Crystal record: Rb2KNaPb4Sb4 (Cm)

This crystal was built from RbKPb2As2 (P3m1) by replacing As by Sb, then replacing 50% of the K by Na in an ordered pattern.

PBEsol: plane-wave DFT (our DFT code), gave the structure
HSE06: hybrid DFT (our DFT code), relaxed for itself
PET-MAD-S 1.6+D3(BJ): machine-learned potential, relaxed for itself

Computing times, on virtual CPUs of a shared AMD EPYC server
Method | k-points | One run
PBEsol (our DFT code) | 6×6×6 | 2 min on 2 CPUs
r2SCAN (our DFT code) | 6×6×6 | 1.7 min on 2 CPUs
HSEsol+SOC (our DFT code) | 3×3×3 | 4 min on 8 CPUs
HSE06 (our DFT code) | 4×4×4 | 87 s on 6 CPUs
PET-MAD-S 1.6+D3(BJ) | n/a | under 1 s on 1 CPU
One run is the wall time to compute the 12-atom cell from scratch, at fixed geometry with those k-points, plus any analysis of its bands, orbitals and charges, which differs between methods. Semilocal runs correct the energies, forces and stresses of HSE06 (our DFT code) for a coarse k-mesh, and a single run's time leaves them out.

Spin-orbit coupling is left out of the properties listed below, though the crystal holds Pb and Sb. The HSE06 k-mesh is coarse, which can put its gap about 0.1 eV off.

data_Rb2KNaPb4Sb4
_symmetry_space_group_name_H-M 'Cm'
_symmetry_Int_Tables_number 8
_cell_length_a 26.313
_cell_length_b 4.54
_cell_length_c 7.812
_cell_angle_alpha 90
_cell_angle_beta 107.13
_cell_angle_gamma 90
loop_
_atom_site_label
_atom_site_fract_x
_atom_site_fract_y
_atom_site_fract_z
Na1 0.2544 0 0.9198
K1 0.7549 0 0.4216
Sb1 0.1709 0 0.1591
Sb2 0.6739 0 0.6872
Sb3 0.4086 0 0.0772
Sb4 0.9068 0 0.5703
Rb1 0.0027 0 0.0026
Rb2 0.5044 0 0.5042
Pb1 0.6109 0 0.9462
Pb2 0.1182 0 0.4534
Pb3 0.8493 0 0.1761
Pb4 0.3511 0 0.6885

Method | Band gap (eV) | Formation energy (eV/atom) | Volume per atom (Å³) | Bulk modulus (GPa)
PBEsol | 0.19 | −0.253 | 37.16 | n/a
HSE06 | 0.55 | −0.331 | 38.54 | n/a
PET-MAD-S 1.6+D3(BJ) | n/a | −0.421 | 36.85 | 23

G0W0@r2SCAN in the program VASP has no result, as it failed a test of convergence.

At 0 K, r2SCAN in our DFT code finds no imaginary vibration at the zone centre. Its PBEsol energy of mixing from RbKPb2Sb2 and RbNaPb2Sb2 in the P3m1 structure is +3 meV/atom.